Relaxed structures: AsF5

Biaxial strain was applied to AsF5 in the (001) plane. Positive strain is tensile. The atoms and the rest of the lattice relaxed, so that the only stress is the imposed one.

AsF5 (I4/m), -1.6% biaxial strain in the (001) plane, relaxed in PBE+D3(BJ) (VASP) (doubtful):
{"group": "I4/m", "cell": {"a": 6.43, "c": 3.86}, "sites": [["As", "2a", 0, 0, 0], ["F", "2b", 0, 0, 0.5], ["F", "8h", 0.0644, 0.2608, 0]]}

AsF5 (I4/m), -0.8% biaxial strain in the (001) plane, relaxed in PBE+D3(BJ) (VASP) (doubtful):
{"group": "I4/m", "cell": {"a": 6.482, "c": 3.858}, "sites": [["As", "2a", 0, 0, 0], ["F", "2b", 0, 0, 0.5], ["F", "8h", 0.0633, 0.2589, 0]]}

AsF5 (I4/m), +0.8% biaxial strain in the (001) plane, relaxed in PBE+D3(BJ) (VASP) (doubtful):
{"group": "I4/m", "cell": {"a": 6.586, "c": 3.854}, "sites": [["As", "2a", 0, 0, 0], ["F", "2b", 0, 0, 0.5], ["F", "8h", 0.0616, 0.2551, 0]]}

AsF5 (I4/m), +1.6% biaxial strain in the (001) plane, relaxed in PBE+D3(BJ) (VASP) (doubtful):
{"group": "I4/m", "cell": {"a": 6.639, "c": 3.852}, "sites": [["As", "2a", 0, 0, 0], ["F", "2b", 0, 0, 0.5], ["F", "8h", 0.0611, 0.2532, 0]]}

AsF5 (I4/m), +1.6% biaxial strain in the (001) plane, other dimensions held, relaxed in PBE+D3(BJ) (VASP) (doubtful):
{"group": "I4/m", "cell": {"a": 6.639, "c": 3.856}, "sites": [["As", "2a", 0, 0, 0], ["F", "2b", 0, 0, 0.5], ["F", "8h", 0.061, 0.2532, 0]]}
